Relaxed structures: Al5P3AsSb

In Al5P3AsSb, one P atom in 12 (site 2 of 3) was replaced by O, Ge or Te. All runs used one cell of 40 atoms, in which the atoms and the lattice relaxed.

Al5P3AsSb (R3m), relaxed in r2SCAN (our DFT code):
{"group": "R3m", "cell": {"a": 3.996, "c": 49.103}, "sites": [["Al", "3a", 0, 0, 0.0037], ["Al", "3a", 0, 0, 0.1974], ["Al", "3a", 0, 0, 0.4039], ["Al", "3a", 0, 0, 0.5939], ["Al", "3a", 0, 0, 0.8006], ["As", "3a", 0, 0, 0.3538], ["P", "3a", 0, 0, 0.149], ["P", "3a", 0, 0, 0.5457], ["P", "3a", 0, 0, 0.7522], ["Sb", "3a", 0, 0, 0.9497]]}

Al5P3AsSb (R3m), relaxed in PBEsol (our DFT code):
{"group": "R3m", "cell": {"a": 3.988, "c": 49.003}, "sites": [["Al", "3a", 0, 0, 0.1993], ["Al", "3a", 0, 0, 0.4062], ["Al", "3a", 0, 0, 0.5959], ["Al", "3a", 0, 0, 0.8026], ["Al", "3a", 0, 0, 0.9963], ["As", "3a", 0, 0, 0.6461], ["P", "3a", 0, 0, 0.2477], ["P", "3a", 0, 0, 0.4545], ["P", "3a", 0, 0, 0.851], ["Sb", "3a", 0, 0, 0.0502]]}

Al5P3AsSb (R3m), relaxed in B3LYP (our DFT code):
{"group": "R3m", "cell": {"a": 4.029, "c": 49.512}, "sites": [["Al", "3a", 0, 0, 0.0034], ["Al", "3a", 0, 0, 0.1975], ["Al", "3a", 0, 0, 0.4039], ["Al", "3a", 0, 0, 0.5941], ["Al", "3a", 0, 0, 0.8006], ["As", "3a", 0, 0, 0.3537], ["P", "3a", 0, 0, 0.1491], ["P", "3a", 0, 0, 0.5459], ["P", "3a", 0, 0, 0.7523], ["Sb", "3a", 0, 0, 0.9495]]}

Al5P3AsSb (R3m), relaxed in LDA (CP2K):
{"group": "R3m", "cell": {"a": 3.96, "c": 48.595}, "sites": [["Al", "3a", 0, 0, 0.0035], ["Al", "3a", 0, 0, 0.1975], ["Al", "3a", 0, 0, 0.4039], ["Al", "3a", 0, 0, 0.5941], ["Al", "3a", 0, 0, 0.8007], ["As", "3a", 0, 0, 0.3537], ["P", "3a", 0, 0, 0.149], ["P", "3a", 0, 0, 0.5457], ["P", "3a", 0, 0, 0.7522], ["Sb", "3a", 0, 0, 0.9496]]}

O substituting for P (site 2 of 3) in Al5P3AsSb (R3m), 1 in 12, spin-polarized, relaxed in r2SCAN (our DFT code) (doubtful: the cells may differ in a second way, such as a distortion that only some of them made, so their differences needn't come from the stated change):
40
Lattice="8.0046 -0.0632 0.0447 4.0571 -6.9006 0.0447 3.8924 2.311 -16.1642" pbc="T T T"
Sb 7.961 -4.625 -13.709
Sb 5.95 -1.157 -13.686
Sb 9.959 -1.164 -13.709
Sb 11.902 -4.593 -13.532
Al 7.955 -2.314 -12.61
Al 9.884 1.13 -12.587
Al 11.923 -2.249 -12.47
Al 5.825 1.117 -12.515
P 7.949 -2.311 -10.256
P 9.885 1.13 -10.24
P 11.925 -2.24 -10.093
P 5.818 1.111 -10.137
Al 9.951 -3.467 -9.478
Al 5.928 -3.41 -9.533
Al 7.89 -0.011 -9.533
Al 3.784 0.094 -9.251
O 3.417 0.306 -7.432
P 6.039 -3.539 -7.191
P 8.057 -0.043 -7.191
P 9.976 -3.481 -7.142
Al 7.929 -4.892 -6.61
Al 10.174 -1.003 -6.61
Al 6.186 -1.293 -6.456
Al 11.988 -4.643 -6.446
P 2.128 -1.142 -4.269
P 8.083 -4.755 -4.224
P 12.071 -4.691 -4.071
P 6.1 -1.243 -4.11
Al 8.126 -2.413 -3.532
Al 6.082 -5.791 -3.4
Al 10.08 -5.845 -3.374
Al 4.071 -2.326 -3.419
As 6.084 -5.792 -0.952
As 8.099 -2.397 -1.046
As 4.056 -2.318 -0.957
As 10.066 -5.836 -0.913
Al 6.076 -3.479 -0.188
Al 8.024 -0.104 -0.188
Al 10.061 -3.53 -0.119
Al 4.002 -0.032 -0.09

O substituting for P (site 2 of 3) in Al5P3AsSb (R3m), 1 in 12, spin-polarized, relaxed in PBEsol (our DFT code) (doubtful):
40
Lattice="7.9719 -0.0546 0.0365 4.0333 -6.8766 0.0365 3.8954 2.2989 -16.1588" pbc="T T T"
Sb 7.933 -4.622 -13.729
Sb 5.954 -1.164 -13.689
Sb 9.939 -1.149 -13.729
Sb 11.849 -4.568 -13.536
Al 7.952 -2.318 -12.6
Al 9.85 1.135 -12.572
Al 11.888 -2.223 -12.46
Al 5.804 1.103 -12.496
P 7.934 -2.308 -10.251
P 9.873 1.121 -10.228
P 11.891 -2.228 -10.093
P 5.81 1.103 -10.13
Al 9.926 -3.457 -9.471
Al 5.914 -3.404 -9.541
Al 7.873 -0.01 -9.541
Al 3.8 0.08 -9.233
O 3.484 0.262 -7.404
P 6.017 -3.532 -7.198
P 8.036 -0.035 -7.198
P 9.919 -3.453 -7.134
Al 7.936 -4.886 -6.63
Al 10.168 -1.02 -6.63
Al 11.924 -4.611 -6.465
Al 6.23 -1.323 -6.433
P 2.095 -1.133 -4.279
P 8.031 -4.715 -4.243
P 12.009 -4.66 -4.09
P 6.046 -1.217 -4.11
Al 8.08 -2.392 -3.568
Al 6.044 -5.764 -3.418
Al 10.015 -5.794 -3.393
Al 4.022 -2.311 -3.43
As 8.053 -2.376 -1.076
As 6.045 -5.765 -0.969
As 4.025 -2.299 -0.968
As 10.006 -5.803 -0.932
Al 6.042 -3.455 -0.209
Al 7.982 -0.095 -0.209
Al 10.004 -3.502 -0.133
Al 3.976 -0.022 -0.088

O substituting for P (site 2 of 3) in Al5P3AsSb (R3m), 1 in 12, spin-polarized, relaxed in HSE06 (our DFT code) (doubtful: the cells may differ in a second way, such as a distortion that only some of them made, so their differences needn't come from the stated change):
40
Lattice="7.9885 -0.043 0.0449 4.0315 -6.8968 0.0449 3.8901 2.3233 -16.1607" pbc="T T T"
Sb 7.923 -4.601 -13.702
Sb 5.926 -1.138 -13.677
Sb 9.924 -1.135 -13.702
Sb 11.864 -4.565 -13.526
Al 7.933 -2.296 -12.613
Al 9.872 1.154 -12.587
Al 11.892 -2.224 -12.479
Al 5.819 1.136 -12.524
P 7.926 -2.292 -10.257
P 9.867 1.157 -10.234
P 11.889 -2.209 -10.1
P 5.804 1.131 -10.145
Al 5.902 -3.393 -9.555
Al 7.867 0.011 -9.555
Al 9.924 -3.446 -9.478
Al 3.78 0.101 -9.252
O 3.479 0.275 -7.416
P 6.007 -3.542 -7.208
P 8.049 -0.005 -7.208
P 9.928 -3.448 -7.14
Al 7.925 -4.892 -6.621
Al 10.177 -0.992 -6.621
Al 11.927 -4.602 -6.44
Al 6.351 -1.383 -6.383
P 2.098 -1.131 -4.275
P 8.038 -4.722 -4.23
P 12.025 -4.659 -4.072
P 6.06 -1.215 -4.092
Al 8.098 -2.391 -3.526
Al 6.05 -5.778 -3.397
Al 10.029 -5.799 -3.371
Al 4.026 -2.317 -3.416
As 6.047 -5.777 -0.95
As 8.065 -2.373 -1.039
As 4.031 -2.304 -0.957
As 10.02 -5.81 -0.912
Al 6.047 -3.464 -0.178
Al 8.001 -0.079 -0.178
Al 10.025 -3.504 -0.107
Al 3.987 -0.018 -0.08

O substituting for P (site 2 of 3) in Al5P3AsSb (R3m), 1 in 12, spin-polarized, relaxed in B3LYP (our DFT code) (doubtful: the cells may differ in a second way, such as a distortion that only some of them made, so their differences needn't come from the stated change):
40
Lattice="8.0668 -0.0481 0.0457 4.075 -6.9621 0.0457 3.9262 2.3425 -16.3122" pbc="T T T"
Sb 8.005 -4.642 -13.808
Sb 10.018 -1.155 -13.808
Sb 5.978 -1.147 -13.797
Sb 11.996 -4.622 -13.666
Al 8 -2.315 -12.735
Al 5.889 1.15 -12.659
Al 9.969 1.158 -12.71
Al 12.01 -2.267 -12.614
P 7.999 -2.314 -10.361
P 5.866 1.143 -10.259
P 9.954 1.166 -10.338
P 12.006 -2.243 -10.214
Al 10.023 -3.483 -9.572
Al 5.963 -3.425 -9.639
Al 7.943 0.004 -9.639
Al 3.813 0.103 -9.356
O 3.498 0.285 -7.504
P 6.068 -3.566 -7.277
P 8.118 -0.016 -7.277
P 10.044 -3.495 -7.223
Al 7.997 -4.932 -6.678
Al 10.265 -1.004 -6.678
Al 12.057 -4.657 -6.496
Al 6.377 -1.378 -6.45
P 8.124 -4.771 -4.261
P 2.122 -1.146 -4.307
P 12.149 -4.71 -4.114
P 6.13 -1.235 -4.136
Al 8.18 -2.419 -3.524
Al 10.139 -5.864 -3.401
Al 6.117 -5.837 -3.424
Al 4.077 -2.344 -3.446
As 6.11 -5.833 -0.954
As 8.141 -2.396 -1.019
As 4.074 -2.334 -0.965
As 10.128 -5.867 -0.92
Al 6.104 -3.504 -0.161
Al 8.082 -0.079 -0.161
Al 10.126 -3.542 -0.102
Al 4.031 -0.023 -0.094

Ge substituting for P (site 2 of 3) in Al5P3AsSb (R3m), 1 in 12, spin-polarized, relaxed in r2SCAN (our DFT code):
{"group": "R3m", "cell": {"a": 7.977, "c": 49.54}, "sites": [["Al", "3a", 0, 0, 0.0053], ["Al", "3a", 0, 0, 0.1974], ["Al", "3a", 0, 0, 0.4032], ["Al", "3a", 0, 0, 0.5923], ["Al", "3a", 0, 0, 0.8008], ["Al", "9b", 0.0037, 0.5018, 0.5931], ["Al", "9b", 0.1669, 0.3338, 0.738], ["Al", "9b", 0.1672, 0.3345, 0.3375], ["Al", "9b", 0.1673, 0.3345, 0.5298], ["Al", "9b", 0.1673, 0.3347, 0.1337], ["As", "3a", 0, 0, 0.3532], ["As", "9b", 0.0012, 0.5006, 0.3545], ["Ge", "3a", 0, 0, 0.1488], ["P", "3a", 0, 0, 0.545], ["P", "3a", 0, 0, 0.7526], ["P", "9b", 0.0008, 0.5004, 0.1487], ["P", "9b", 0.0024, 0.5012, 0.546], ["P", "9b", 0.1684, 0.3368, 0.0852], ["Sb", "3a", 0, 0, 0.9515], ["Sb", "9b", 0.1671, 0.3342, 0.2834]]}

Ge substituting for P (site 2 of 3) in Al5P3AsSb (R3m), 1 in 12, spin-polarized, relaxed in PBEsol (our DFT code):
{"group": "R3m", "cell": {"a": 7.959, "c": 49.457}, "sites": [["Al", "3a", 0, 0, 0.0968], ["Al", "3a", 0, 0, 0.3027], ["Al", "3a", 0, 0, 0.4944], ["Al", "3a", 0, 0, 0.6991], ["Al", "3a", 0, 0, 0.908], ["Al", "9b", 0.0005, 0.5003, 0.095], ["Al", "9b", 0.0013, 0.5006, 0.3036], ["Al", "9b", 0.0014, 0.5007, 0.6995], ["Al", "9b", 0.0015, 0.5007, 0.4958], ["Al", "9b", 0.1689, 0.3378, 0.2404], ["As", "3a", 0, 0, 0.1468], ["As", "9b", 0.1675, 0.3349, 0.4786], ["Ge", "3a", 0, 0, 0.3514], ["P", "3a", 0, 0, 0.7473], ["P", "3a", 0, 0, 0.9553], ["P", "9b", 0.0039, 0.5019, 0.7481], ["P", "9b", 0.1672, 0.3343, 0.6848], ["P", "9b", 0.1678, 0.3357, 0.2875], ["Sb", "3a", 0, 0, 0.5482], ["Sb", "9b", 0.0009, 0.5005, 0.5499]]}

Te substituting for P (site 2 of 3) in Al5P3AsSb (R3m), 1 in 12, spin-polarized, relaxed in r2SCAN (our DFT code):
{"group": "R3m", "cell": {"a": 8.048, "c": 49.118}, "sites": [["Al", "3a", 0, 0, 0.0046], ["Al", "3a", 0, 0, 0.2028], ["Al", "3a", 0, 0, 0.4026], ["Al", "3a", 0, 0, 0.5939], ["Al", "3a", 0, 0, 0.8002], ["Al", "9b", 0.0019, 0.5009, 0.404], ["Al", "9b", 0.0019, 0.501, 0.1978], ["Al", "9b", 0.0028, 0.5014, 0.5947], ["Al", "9b", 0.1672, 0.3344, 0.3369], ["Al", "9b", 0.1844, 0.3687, 0.132], ["As", "3a", 0, 0, 0.3527], ["As", "9b", 0.0009, 0.5005, 0.3539], ["P", "3a", 0, 0, 0.5456], ["P", "3a", 0, 0, 0.7521], ["P", "9b", 0.0038, 0.5019, 0.5463], ["P", "9b", 0.1679, 0.3359, 0.0844], ["P", "9b", 0.1682, 0.3363, 0.4825], ["Sb", "3a", 0, 0, 0.9507], ["Sb", "9b", 0.1671, 0.3342, 0.2829], ["Te", "3a", 0, 0, 0.1486]]}

Te substituting for P (site 2 of 3) in Al5P3AsSb (R3m), 1 in 12, spin-polarized, relaxed in PBEsol (our DFT code):
{"group": "R3m", "cell": {"a": 8.033, "c": 48.984}, "sites": [["Al", "3a", 0, 0, 0.0047], ["Al", "3a", 0, 0, 0.203], ["Al", "3a", 0, 0, 0.4027], ["Al", "3a", 0, 0, 0.5937], ["Al", "3a", 0, 0, 0.8002], ["Al", "9b", 0.0019, 0.5009, 0.4042], ["Al", "9b", 0.0019, 0.501, 0.1978], ["Al", "9b", 0.0032, 0.5016, 0.5946], ["Al", "9b", 0.1673, 0.3345, 0.3369], ["Al", "9b", 0.1844, 0.3688, 0.1321], ["As", "3a", 0, 0, 0.3527], ["As", "9b", 0.0011, 0.5005, 0.354], ["P", "3a", 0, 0, 0.5454], ["P", "3a", 0, 0, 0.7521], ["P", "9b", 0.0043, 0.5021, 0.5461], ["P", "9b", 0.1679, 0.3357, 0.0844], ["P", "9b", 0.1685, 0.337, 0.4825], ["Sb", "3a", 0, 0, 0.9509], ["Sb", "9b", 0.1671, 0.3341, 0.2828], ["Te", "3a", 0, 0, 0.1486]]}

Te substituting for P (site 2 of 3) in Al5P3AsSb (R3m), 1 in 12, spin-polarized, relaxed in LDA (CP2K):
{"group": "R3m", "cell": {"a": 7.973, "c": 48.595}, "sites": [["Al", "3a", 0, 0, 0.0045], ["Al", "3a", 0, 0, 0.2029], ["Al", "3a", 0, 0, 0.4026], ["Al", "3a", 0, 0, 0.5939], ["Al", "3a", 0, 0, 0.8002], ["Al", "9b", 0.0019, 0.5009, 0.4041], ["Al", "9b", 0.0021, 0.501, 0.1979], ["Al", "9b", 0.003, 0.5015, 0.5947], ["Al", "9b", 0.1673, 0.3345, 0.3368], ["Al", "9b", 0.1841, 0.3682, 0.1322], ["As", "3a", 0, 0, 0.3526], ["As", "9b", 0.001, 0.5005, 0.3539], ["P", "3a", 0, 0, 0.5456], ["P", "3a", 0, 0, 0.7521], ["P", "9b", 0.0041, 0.5021, 0.5463], ["P", "9b", 0.1679, 0.3358, 0.0844], ["P", "9b", 0.1684, 0.3368, 0.4825], ["Sb", "3a", 0, 0, 0.9507], ["Sb", "9b", 0.167, 0.3341, 0.2827], ["Te", "3a", 0, 0, 0.1487]]}
